Relaxed structures: Ge5Si11

One point defect at a time was put into Ge5Si11: Si vacancy (site 7 of 11); Ge vacancy (site 2 of 5). The perfect cell has 64 atoms. Its lattice was held, and the atoms relaxed.

Ge5Si11 (P3m1), relaxed in r2SCAN:
{"group": "P3m1", "cell": {"a": 3.878, "c": 25.644}, "sites": [["Ge", "1a", 0, 0, 0.1096], ["Ge", "1a", 0, 0, 0.2662], ["Ge", "1a", 0, 0, 0.6076], ["Ge", "1c", "2/3", "1/3", 0.6421], ["Ge", "1c", "2/3", "1/3", 0.9836], ["Si", "1a", 0, 0, 0.0157], ["Si", "1a", 0, 0, 0.3604], ["Si", "1a", 0, 0, 0.5137], ["Si", "1a", 0, 0, 0.7664], ["Si", "1a", 0, 0, 0.859], ["Si", "1c", "2/3", "1/3", 0.1419], ["Si", "1c", "2/3", "1/3", 0.234], ["Si", "1c", "2/3", "1/3", 0.3908], ["Si", "1c", "2/3", "1/3", 0.4834], ["Si", "1c", "2/3", "1/3", 0.7361], ["Si", "1c", "2/3", "1/3", 0.8894]]}

Ge5Si11 (P3m1), relaxed in PBEsol:
{"group": "P3m1", "cell": {"a": 3.873, "c": 25.586}, "sites": [["Ge", "1a", 0, 0, 0.3925], ["Ge", "1a", 0, 0, 0.7337], ["Ge", "1a", 0, 0, 0.8904], ["Ge", "1c", "2/3", "1/3", 0.0165], ["Ge", "1c", "2/3", "1/3", 0.3578], ["Si", "1a", 0, 0, 0.1409], ["Si", "1a", 0, 0, 0.2336], ["Si", "1a", 0, 0, 0.4865], ["Si", "1a", 0, 0, 0.6394], ["Si", "1a", 0, 0, 0.9844], ["Si", "1c", "2/3", "1/3", 0.1108], ["Si", "1c", "2/3", "1/3", 0.2637], ["Si", "1c", "2/3", "1/3", 0.5166], ["Si", "1c", "2/3", "1/3", 0.6093], ["Si", "1c", "2/3", "1/3", 0.766], ["Si", "1c", "2/3", "1/3", 0.8581]]}

A neutral Si vacancy (site 7 of 11) in Ge5Si11 (P3m1), 64-atom cell, relaxed in r2SCAN (doubtful: the cell, or its vacuum, may be too small for this result):
{"group": "P3m1", "cell": {"a": 7.756, "c": 25.644}, "sites": [["Ge", "1a", 0, 0, 0.3959], ["Ge", "1a", 0, 0, 0.7179], ["Ge", "1a", 0, 0, 0.8916], ["Ge", "1b", "1/3", "2/3", 0.0164], ["Ge", "1b", "1/3", "2/3", 0.3562], ["Ge", "3d", 0.0009, 0.5005, 0.3907], ["Ge", "3d", 0.3301, 0.165, 0.358], ["Ge", "3d", 0.3338, 0.1669, 0.0165], ["Ge", "3d", 0.5009, 0.0018, 0.8903], ["Ge", "3d", 0.5024, 0.0049, 0.7395], ["Si", "1a", 0, 0, 0.1405], ["Si", "1a", 0, 0, 0.233], ["Si", "1a", 0, 0, 0.4919], ["Si", "1a", 0, 0, 0.9851], ["Si", "1b", "1/3", "2/3", 0.1107], ["Si", "1b", "1/3", "2/3", 0.2629], ["Si", "1b", "1/3", "2/3", 0.5153], ["Si", "1b", "1/3", "2/3", 0.6076], ["Si", "1b", "1/3", "2/3", 0.7679], ["Si", "1b", "1/3", "2/3", 0.8597], ["Si", "3d", 0.0016, 0.5008, 0.484], ["Si", "3d", 0.0147, 0.5074, 0.6463], ["Si", "3d", 0.3125, 0.1562, 0.7656], ["Si", "3d", 0.3309, 0.1655, 0.8579], ["Si", "3d", 0.3319, 0.1659, 0.2639], ["Si", "3d", 0.3337, 0.1669, 0.1106], ["Si", "3d", 0.342, 0.171, 0.516], ["Si", "3d", 0.4327, 0.2163, 0.6044], ["Si", "3d", 0.5001, 0.0002, 0.141], ["Si", "3d", 0.5001, 0.0002, 0.9843], ["Si", "3d", 0.5003, 0.0007, 0.2336]]}

A neutral Si vacancy (site 7 of 11) in Ge5Si11 (P3m1), 64-atom cell, relaxed in PBEsol (doubtful: the cell, or its vacuum, may be too small for this result):
{"group": "P3m1", "cell": {"a": 7.746, "c": 25.586}, "sites": [["Ge", "1a", 0, 0, 0.3965], ["Ge", "1a", 0, 0, 0.715], ["Ge", "1a", 0, 0, 0.8918], ["Ge", "1b", "1/3", "2/3", 0.0162], ["Ge", "1b", "1/3", "2/3", 0.3562], ["Ge", "3d", 0.0007, 0.5004, 0.3908], ["Ge", "3d", 0.3295, 0.1647, 0.358], ["Ge", "3d", 0.3341, 0.1671, 0.0165], ["Ge", "3d", 0.5011, 0.0022, 0.8899], ["Ge", "3d", 0.5029, 0.0058, 0.7401], ["Si", "1a", 0, 0, 0.1403], ["Si", "1a", 0, 0, 0.2328], ["Si", "1a", 0, 0, 0.4925], ["Si", "1a", 0, 0, 0.9853], ["Si", "1b", "1/3", "2/3", 0.1107], ["Si", "1b", "1/3", "2/3", 0.2627], ["Si", "1b", "1/3", "2/3", 0.5152], ["Si", "1b", "1/3", "2/3", 0.6074], ["Si", "1b", "1/3", "2/3", 0.7677], ["Si", "1b", "1/3", "2/3", 0.8596], ["Si", "3d", 0.0013, 0.5006, 0.4842], ["Si", "3d", 0.0161, 0.5081, 0.6468], ["Si", "3d", 0.3088, 0.1544, 0.7652], ["Si", "3d", 0.33, 0.165, 0.8575], ["Si", "3d", 0.3316, 0.1658, 0.2638], ["Si", "3d", 0.334, 0.167, 0.1107], ["Si", "3d", 0.3421, 0.171, 0.5163], ["Si", "3d", 0.433, 0.2165, 0.6048], ["Si", "3d", 0.5001, 0.0001, 0.141], ["Si", "3d", 0.5002, 0.0003, 0.9841], ["Si", "3d", 0.5004, 0.0008, 0.2337]]}

A neutral Ge vacancy (site 2 of 5) in Ge5Si11 (P3m1), 64-atom cell, relaxed in r2SCAN:
{"group": "P3m1", "cell": {"a": 7.756, "c": 25.644}, "sites": [["Ge", "1a", 0, 0, 0.7333], ["Ge", "1a", 0, 0, 0.8902], ["Ge", "1b", "1/3", "2/3", 0.0163], ["Ge", "1b", "1/3", "2/3", 0.3578], ["Ge", "3d", 0.0001, 0.5, 0.8902], ["Ge", "3d", 0.0032, 0.5016, 0.3942], ["Ge", "3d", 0.3282, 0.1641, 0.3601], ["Ge", "3d", 0.3334, 0.1667, 0.0166], ["Ge", "3d", 0.5002, 0.0005, 0.733], ["Si", "1a", 0, 0, 0.1416], ["Si", "1a", 0, 0, 0.2346], ["Si", "1a", 0, 0, 0.4781], ["Si", "1a", 0, 0, 0.6391], ["Si", "1a", 0, 0, 0.9844], ["Si", "1b", "1/3", "2/3", 0.1106], ["Si", "1b", "1/3", "2/3", 0.264], ["Si", "1b", "1/3", "2/3", 0.5171], ["Si", "1b", "1/3", "2/3", 0.6095], ["Si", "1b", "1/3", "2/3", 0.7652], ["Si", "1b", "1/3", "2/3", 0.8576], ["Si", "3d", 0.0008, 0.5004, 0.1414], ["Si", "3d", 0.3258, 0.1629, 0.5146], ["Si", "3d", 0.3316, 0.1658, 0.6079], ["Si", "3d", 0.3334, 0.1667, 0.1111], ["Si", "3d", 0.3334, 0.1667, 0.8578], ["Si", "3d", 0.3335, 0.1667, 0.7656], ["Si", "3d", 0.3342, 0.1671, 0.2655], ["Si", "3d", 0.5, 0, 0.9843], ["Si", "3d", 0.5001, 0.0002, 0.4875], ["Si", "3d", 0.5002, 0.0003, 0.2343], ["Si", "3d", 0.5005, 0.001, 0.6385]]}

A neutral Ge vacancy (site 2 of 5) in Ge5Si11 (P3m1), 64-atom cell, relaxed in PBEsol:
{"group": "P3m1", "cell": {"a": 7.746, "c": 25.586}, "sites": [["Ge", "1b", "1/3", "2/3", 0.7327], ["Ge", "1b", "1/3", "2/3", 0.8904], ["Ge", "1c", "2/3", "1/3", 0.0175], ["Ge", "1c", "2/3", "1/3", 0.359], ["Ge", "3d", 0.1664, 0.3329, 0.0173], ["Ge", "3d", 0.1819, 0.3637, 0.3627], ["Ge", "3d", 0.3314, 0.1657, 0.3928], ["Ge", "3d", 0.3324, 0.1662, 0.7319], ["Ge", "3d", 0.3339, 0.1669, 0.8903], ["Si", "1b", "1/3", "2/3", 0.1417], ["Si", "1b", "1/3", "2/3", 0.2343], ["Si", "1b", "1/3", "2/3", 0.4749], ["Si", "1b", "1/3", "2/3", 0.6384], ["Si", "1b", "1/3", "2/3", 0.9848], ["Si", "1c", "2/3", "1/3", 0.1123], ["Si", "1c", "2/3", "1/3", 0.2651], ["Si", "1c", "2/3", "1/3", 0.516], ["Si", "1c", "2/3", "1/3", 0.6085], ["Si", "1c", "2/3", "1/3", 0.7643], ["Si", "1c", "2/3", "1/3", 0.8569], ["Si", "3d", 0.1662, 0.3325, 0.112], ["Si", "3d", 0.1665, 0.3329, 0.7651], ["Si", "3d", 0.1665, 0.3331, 0.8575], ["Si", "3d", 0.1678, 0.3357, 0.2672], ["Si", "3d", 0.1681, 0.3362, 0.6066], ["Si", "3d", 0.1708, 0.3416, 0.5131], ["Si", "3d", 0.3319, 0.1659, 0.6371], ["Si", "3d", 0.3321, 0.166, 0.2362], ["Si", "3d", 0.3333, 0.1666, 0.4864], ["Si", "3d", 0.3336, 0.1668, 0.143], ["Si", "3d", 0.3337, 0.1669, 0.9846]]}
